Relaxed structures: Cs2NaScCl6

Biaxial strain was applied to Cs2NaScCl6 in the (001) plane. Positive strain is tensile. The atoms and the rest of the lattice relaxed, so that the only stress is the imposed one.

Cs2NaScCl6 (Fm-3m), relaxed in HSE06 (our DFT code):
{"group": "Fm-3m", "cell": {"a": 10.598}, "sites": [["Cl", "24e", 0, 0, 0.2647], ["Cs", "8c", 0.25, 0.25, 0.25], ["Na", "4a", 0, 0, 0], ["Sc", "4b", 0, 0, 0.5]]}

Cs2NaScCl6 (Fm-3m), relaxed in LDA (VASP):
{"group": "Fm-3m", "cell": {"a": 10.183}, "sites": [["Cl", "24e", 0, 0, 0.26], ["Cs", "8c", 0.25, 0.25, 0.25], ["Na", "4a", 0, 0, 0], ["Sc", "4b", 0, 0, 0.5]]}

Cs2NaScCl6 (Fm-3m), relaxed in mBEEF (VASP):
{"group": "Fm-3m", "cell": {"a": 10.619}, "sites": [["Cl", "24e", 0, 0, 0.2633], ["Cs", "8c", 0.25, 0.25, 0.25], ["Na", "4a", 0, 0, 0], ["Sc", "4b", 0, 0, 0.5]]}

Cs2NaScCl6 (Fm-3m), relaxed in rSCAN (GPAW):
{"group": "Fm-3m", "cell": {"a": 10.466}, "sites": [["Cl", "24e", 0, 0, 0.2624], ["Cs", "8c", 0.25, 0.25, 0.25], ["Na", "4a", 0, 0, 0], ["Sc", "4b", 0, 0, 0.5]]}

Cs2NaScCl6 (Fm-3m), -2% biaxial strain in the (001) plane, relaxed in HSE06 (our DFT code):
{"group": "I4/mmm", "cell": {"a": 7.345, "c": 10.742}, "sites": [["Cl", "4e", 0, 0, 0.267], ["Cl", "8h", 0.2383, 0.2383, 0.5], ["Cs", "4d", 0, 0.5, 0.25], ["Na", "2a", 0, 0, 0], ["Sc", "2b", 0, 0, 0.5]]}

Cs2NaScCl6 (Fm-3m), -2% biaxial strain in the (001) plane, relaxed in PBEsol (our DFT code):
{"group": "I4/mmm", "cell": {"a": 7.219, "c": 10.533}, "sites": [["Cl", "4e", 0, 0, 0.2644], ["Cl", "8h", 0.2399, 0.2399, 0.5], ["Cs", "4d", 0, 0.5, 0.25], ["Na", "2a", 0, 0, 0], ["Sc", "2b", 0, 0, 0.5]]}

Cs2NaScCl6 (Fm-3m), -2% biaxial strain in the (001) plane, relaxed in r2SCAN (our DFT code):
{"group": "I4/mmm", "cell": {"a": 7.285, "c": 10.637}, "sites": [["Cl", "4e", 0, 0, 0.2645], ["Cl", "8h", 0.24, 0.24, 0.5], ["Cs", "4d", 0, 0.5, 0.25], ["Na", "2a", 0, 0, 0], ["Sc", "2b", 0, 0, 0.5]]}

Cs2NaScCl6 (Fm-3m), -2% biaxial strain in the (001) plane, relaxed in mBEEF (VASP):
{"group": "I4/mmm", "cell": {"a": 7.358, "c": 10.804}, "sites": [["Cl", "4e", 0, 0, 0.2663], ["Cl", "8h", 0.2397, 0.2397, 0.5], ["Cs", "4d", 0, 0.5, 0.25], ["Na", "2a", 0, 0, 0], ["Sc", "2b", 0, 0, 0.5]]}

Cs2NaScCl6 (Fm-3m), -2% biaxial strain in the (001) plane, relaxed in rSCAN (GPAW):
{"group": "I4/mmm", "cell": {"a": 7.252, "c": 10.585}, "sites": [["Cl", "4e", 0, 0, 0.264], ["Cl", "8h", 0.2402, 0.2402, 0.5], ["Cs", "4d", 0, 0.5, 0.25], ["Na", "2a", 0, 0, 0], ["Sc", "2b", 0, 0, 0.5]]}

Cs2NaScCl6 (Fm-3m), -1% biaxial strain in the (001) plane, relaxed in HSE06 (our DFT code):
{"group": "I4/mmm", "cell": {"a": 7.42, "c": 10.663}, "sites": [["Cl", "4e", 0, 0, 0.2657], ["Cl", "8h", 0.2368, 0.2368, 0.5], ["Cs", "4d", 0, 0.5, 0.25], ["Na", "2a", 0, 0, 0], ["Sc", "2b", 0, 0, 0.5]]}

Cs2NaScCl6 (Fm-3m), -1% biaxial strain in the (001) plane, relaxed in PBEsol (our DFT code):
{"group": "I4/mmm", "cell": {"a": 7.293, "c": 10.474}, "sites": [["Cl", "4e", 0, 0, 0.2636], ["Cl", "8h", 0.2386, 0.2386, 0.5], ["Cs", "4d", 0, 0.5, 0.25], ["Na", "2a", 0, 0, 0], ["Sc", "2b", 0, 0, 0.5]]}

Cs2NaScCl6 (Fm-3m), -1% biaxial strain in the (001) plane, relaxed in r2SCAN (our DFT code):
{"group": "I4/mmm", "cell": {"a": 7.359, "c": 10.573}, "sites": [["Cl", "4e", 0, 0, 0.2636], ["Cl", "8h", 0.2386, 0.2386, 0.5], ["Cs", "4d", 0, 0.5, 0.25], ["Na", "2a", 0, 0, 0], ["Sc", "2b", 0, 0, 0.5]]}

Cs2NaScCl6 (Fm-3m), -1% biaxial strain in the (001) plane, relaxed in mBEEF (VASP):
{"group": "I4/mmm", "cell": {"a": 7.433, "c": 10.705}, "sites": [["Cl", "4e", 0, 0, 0.2647], ["Cl", "8h", 0.2383, 0.2383, 0.5], ["Cs", "4d", 0, 0.5, 0.25], ["Na", "2a", 0, 0, 0], ["Sc", "2b", 0, 0, 0.5]]}

Cs2NaScCl6 (Fm-3m), -1% biaxial strain in the (001) plane, relaxed in rSCAN (GPAW):
{"group": "I4/mmm", "cell": {"a": 7.326, "c": 10.523}, "sites": [["Cl", "4e", 0, 0, 0.2632], ["Cl", "8h", 0.2389, 0.2389, 0.5], ["Cs", "4d", 0, 0.5, 0.25], ["Na", "2a", 0, 0, 0], ["Sc", "2b", 0, 0, 0.5]]}

Cs2NaScCl6 (Fm-3m), +1% biaxial strain in the (001) plane, relaxed in HSE06 (our DFT code):
{"group": "I4/mmm", "cell": {"a": 7.57, "c": 10.532}, "sites": [["Cl", "4e", 0, 0, 0.2635], ["Cl", "8h", 0.2337, 0.2337, 0.5], ["Cs", "4d", 0, 0.5, 0.25], ["Na", "2a", 0, 0, 0], ["Sc", "2b", 0, 0, 0.5]]}

Cs2NaScCl6 (Fm-3m), +1% biaxial strain in the (001) plane, relaxed in PBEsol (our DFT code):
{"group": "I4/mmm", "cell": {"a": 7.44, "c": 10.365}, "sites": [["Cl", "4e", 0, 0, 0.262], ["Cl", "8h", 0.2357, 0.2357, 0.5], ["Cs", "4d", 0, 0.5, 0.25], ["Na", "2a", 0, 0, 0], ["Sc", "2b", 0, 0, 0.5]]}

Cs2NaScCl6 (Fm-3m), +1% biaxial strain in the (001) plane, relaxed in r2SCAN (our DFT code):
{"group": "I4/mmm", "cell": {"a": 7.508, "c": 10.456}, "sites": [["Cl", "4e", 0, 0, 0.262], ["Cl", "8h", 0.2357, 0.2357, 0.5], ["Cs", "4d", 0, 0.5, 0.25], ["Na", "2a", 0, 0, 0], ["Sc", "2b", 0, 0, 0.5]]}

Cs2NaScCl6 (Fm-3m), +1% biaxial strain in the (001) plane, relaxed in mBEEF (VASP):
{"group": "I4/mmm", "cell": {"a": 7.583, "c": 10.54}, "sites": [["Cl", "4e", 0, 0, 0.2619], ["Cl", "8h", 0.2352, 0.2352, 0.5], ["Cs", "4d", 0, 0.5, 0.25], ["Na", "2a", 0, 0, 0], ["Sc", "2b", 0, 0, 0.5]]}

Cs2NaScCl6 (Fm-3m), +1% biaxial strain in the (001) plane, relaxed in rSCAN (GPAW):
{"group": "I4/mmm", "cell": {"a": 7.474, "c": 10.412}, "sites": [["Cl", "4e", 0, 0, 0.2617], ["Cl", "8h", 0.2361, 0.2361, 0.5], ["Cs", "4d", 0, 0.5, 0.25], ["Na", "2a", 0, 0, 0], ["Sc", "2b", 0, 0, 0.5]]}

Cs2NaScCl6 (Fm-3m), +2% biaxial strain in the (001) plane, relaxed in HSE06 (our DFT code):
{"group": "I4/mmm", "cell": {"a": 7.645, "c": 10.473}, "sites": [["Cl", "4e", 0, 0, 0.2625], ["Cl", "8h", 0.232, 0.232, 0.5], ["Cs", "4d", 0, 0.5, 0.25], ["Na", "2a", 0, 0, 0], ["Sc", "2b", 0, 0, 0.5]]}

Cs2NaScCl6 (Fm-3m), +2% biaxial strain in the (001) plane, relaxed in PBEsol (our DFT code):
{"group": "I4/mmm", "cell": {"a": 7.514, "c": 10.316}, "sites": [["Cl", "4e", 0, 0, 0.2613], ["Cl", "8h", 0.2342, 0.2342, 0.5], ["Cs", "4d", 0, 0.5, 0.25], ["Na", "2a", 0, 0, 0], ["Sc", "2b", 0, 0, 0.5]]}

Cs2NaScCl6 (Fm-3m), +2% biaxial strain in the (001) plane, relaxed in r2SCAN (our DFT code):
{"group": "I4/mmm", "cell": {"a": 7.582, "c": 10.403}, "sites": [["Cl", "4e", 0, 0, 0.2611], ["Cl", "8h", 0.2342, 0.2342, 0.5], ["Cs", "4d", 0, 0.5, 0.25], ["Na", "2a", 0, 0, 0], ["Sc", "2b", 0, 0, 0.5]]}

Cs2NaScCl6 (Fm-3m), +2% biaxial strain in the (001) plane, relaxed in LDA (VASP):
{"group": "I4/mmm", "cell": {"a": 7.345, "c": 10.087}, "sites": [["Cl", "4e", 0, 0, 0.2587], ["Cl", "8h", 0.2373, 0.2373, 0.5], ["Cs", "4d", 0, 0.5, 0.25], ["Na", "2a", 0, 0, 0], ["Sc", "2b", 0, 0, 0.5]]}

Cs2NaScCl6 (Fm-3m), +2% biaxial strain in the (001) plane, relaxed in mBEEF (VASP):
{"group": "I4/mmm", "cell": {"a": 7.658, "c": 10.463}, "sites": [["Cl", "4e", 0, 0, 0.2605], ["Cl", "8h", 0.2336, 0.2336, 0.5], ["Cs", "4d", 0, 0.5, 0.25], ["Na", "2a", 0, 0, 0], ["Sc", "2b", 0, 0, 0.5]]}

Cs2NaScCl6 (Fm-3m), +2% biaxial strain in the (001) plane, relaxed in rSCAN (GPAW):
{"group": "I4/mmm", "cell": {"a": 7.548, "c": 10.362}, "sites": [["Cl", "4e", 0, 0, 0.2609], ["Cl", "8h", 0.2346, 0.2346, 0.5], ["Cs", "4d", 0, 0.5, 0.25], ["Na", "2a", 0, 0, 0], ["Sc", "2b", 0, 0, 0.5]]}

Cs2NaScCl6 (Fm-3m), +2% biaxial strain in the (001) plane, other dimensions held, relaxed in HSE06 (our DFT code):
{"group": "I4/mmm", "cell": {"a": 7.645, "c": 10.599}, "sites": [["Cl", "4e", 0, 0, 0.2644], ["Cl", "8h", 0.2321, 0.2321, 0.5], ["Cs", "4d", 0, 0.5, 0.25], ["Na", "2a", 0, 0, 0], ["Sc", "2b", 0, 0, 0.5]]}

Cs2NaScCl6 (Fm-3m), +2% biaxial strain in the (001) plane, other dimensions held, relaxed in PBEsol (our DFT code):
{"group": "I4/mmm", "cell": {"a": 7.514, "c": 10.417}, "sites": [["Cl", "4e", 0, 0, 0.2627], ["Cl", "8h", 0.2342, 0.2342, 0.5], ["Cs", "4d", 0, 0.5, 0.25], ["Na", "2a", 0, 0, 0], ["Sc", "2b", 0, 0, 0.5]]}

Cs2NaScCl6 (Fm-3m), +2% biaxial strain in the (001) plane, other dimensions held, relaxed in r2SCAN (our DFT code):
{"group": "I4/mmm", "cell": {"a": 7.582, "c": 10.512}, "sites": [["Cl", "4e", 0, 0, 0.2626], ["Cl", "8h", 0.2342, 0.2342, 0.5], ["Cs", "4d", 0, 0.5, 0.25], ["Na", "2a", 0, 0, 0], ["Sc", "2b", 0, 0, 0.5]]}

Cs2NaScCl6 (Fm-3m), +2% biaxial strain in the (001) plane, other dimensions held, relaxed in mBEEF (VASP):
{"group": "I4/mmm", "cell": {"a": 7.658, "c": 10.618}, "sites": [["Cl", "4e", 0, 0, 0.2628], ["Cl", "8h", 0.2337, 0.2337, 0.5], ["Cs", "4d", 0, 0.5, 0.25], ["Na", "2a", 0, 0, 0], ["Sc", "2b", 0, 0, 0.5]]}

Cs2NaScCl6 (Fm-3m), +2% biaxial strain in the (001) plane, other dimensions held, relaxed in rSCAN (GPAW):
{"group": "I4/mmm", "cell": {"a": 7.548, "c": 10.466}, "sites": [["Cl", "4e", 0, 0, 0.2623], ["Cl", "8h", 0.2346, 0.2346, 0.5], ["Cs", "4d", 0, 0.5, 0.25], ["Na", "2a", 0, 0, 0], ["Sc", "2b", 0, 0, 0.5]]}
